Crystal record: ZrHfMn (Imma)

This crystal was modelled from ZrNbMn (Imma; itself made from HfW2 by substitution) by replacing Nb by Hf.

How was it computed?
PBE: plane-wave DFT (VASP), gave the structure
SevenNet-0: machine-learned potential, relaxed for itself
r2SCAN+rVV10: meta-GGA DFT (VASP), at the PBE geometry

Computing times, on virtual CPUs of a shared server
Method | k-points | One run
PBE (VASP) | 9×9×9 | 2.3 min on 6 CPUs
r2SCAN+rVV10 (VASP) | 9×9×9 | 7.7 min on 6 CPUs
SevenNet-0 | n/a | under 1 s on 1 CPU
One run is the wall time to compute the 6-atom cell from scratch, at fixed geometry with those k-points, plus any analysis of its bands, orbitals and charges, which differs between methods.

A machine-learned potential finds that this structure, once disturbed, distorts and gains at least 17 meV per atom. The density of states is a broadened average over interpolated bands, and can be 20% or more from the value at the Fermi level itself. The properties listed below are for a state with no moment on Mn. The formation energy's elemental references include antiferromagnetic fcc Mn.

Where are the atoms?
Orthorhombic, Imma (No. 74), with a = 5.294 Å, b = 5.981 Å, c = 7.001 Å
Mn 4d (1/4, 1/4, 3/4)
Zr 4e (0, 1/4, 0.106)
Hf 4b (0, 0, 1/2)

What is known of its stability?
At 0 K, SevenNet-0 finds it unstable, with imaginary vibration at the zone centre (down to 41i cm⁻¹).

What does the calculation predict?
Property | PBE | SevenNet-0 | r2SCAN+rVV10
Formation energy (eV/atom) | −0.032 | 0.026 | n/a
Volume per atom (Å³) | 18.47 | 18.46 | n/a
Bulk modulus (GPa) | n/a | 145 | n/a
Density of states at E_F (states/eV per atom) | 0.96 | n/a | 0.88

It has no band gap in PBE.